Magnetic moments of GdGa3B4O12 (R32)

The starting structure is Materials Project mp-1212375.

VASP relaxed the atoms and the lattice in PBE+U, with PBE PAW potentials (B, O, Ga_d, Gd), a 520 eV cutoff, Gaussian smearing of 0.05 eV, U = 6 eV on Gd f and 4×4×4 k-points along the computed cell's own vectors. The spins are collinear and spin–orbit coupling is left out, so no moment has an orbital part. An atom's moment is the part within a sphere round it, so the atoms' moments needn't add up to the cell's.

Computing times, on virtual CPUs of a shared Intel Xeon server
Method | k-points | Work | Runs | Total CPU time
PBE+U (VASP) | 4×4×4 | 1 cell of 20 atoms, relaxed | 2 | 51 min
A total includes any relaxation, mostly from another method's geometry, and further runs for band edges, spin states, other properties or references, whose cells and meshes can differ.

The PBE+U formation energy is against the pure elements, each relaxed by the same method. It includes the fitted corrections of Wang et al. (2021) that the Materials Project uses: −0.687 eV for each O. In a test on known compounds, such values lay typically 0.05 eV per atom from measured enthalpies, and over 0.18 in one case of ten. It doesn't show whether the crystal is stable against other compounds.

The crystal is trigonal (R32). Its 20-atom cell in POSCAR format:
GdGa3B4O12
1.0
4.7874 2.764 2.5273
-4.7874 2.764 2.5273
0 -5.528 2.5273
B O Ga Gd
4 12 3 1
Direct
0.5532 0 0.4468
0 0.4468 0.5532
0.4468 0.5532 0
0 0 0
0.5278 0.1294 0.2896
0.1294 0.2896 0.5278
0.8706 0.4722 0.7104
0.2896 0.5278 0.1294
0.7104 0.8706 0.4722
0.4722 0.7104 0.8706
0.1451 0 0.8549
0 0.8549 0.1451
0.8549 0.1451 0
0.4082 0 0.5918
0 0.5918 0.4082
0.5918 0.4082 0
0.9498 0.5 0.0502
0.5 0.0502 0.9498
0.0502 0.9498 0.5
0.5 0.5 0.5

Spin moments in μB, in the same order of atoms:
PBE+U: 0.00 0.00 0.00 0.00 −0.01 −0.01 −0.01 −0.01 −0.01 −0.01 0.00 0.00 0.00 0.00 0.00 0.00 0.00 0.00 0.00 6.84

Net spin moment of the 20-atom cell: PBE+U gives 7.00 μB
Formation energy: PBE+U gives −2.770 eV/atom
Volume: PBE+U gives 10.03 Å³ per atom

In PBE+U the state given has parallel spins, and a gap at the computed k-points. Its spins started with sizes of 7 μB on Gd. The crystal was relaxed from a start with parallel spins. No other order was tried, so the true one is left open. The relaxation kept the symmetry of the atoms and their starting spins. Any distortions of under 0.02 Å were then averaged out.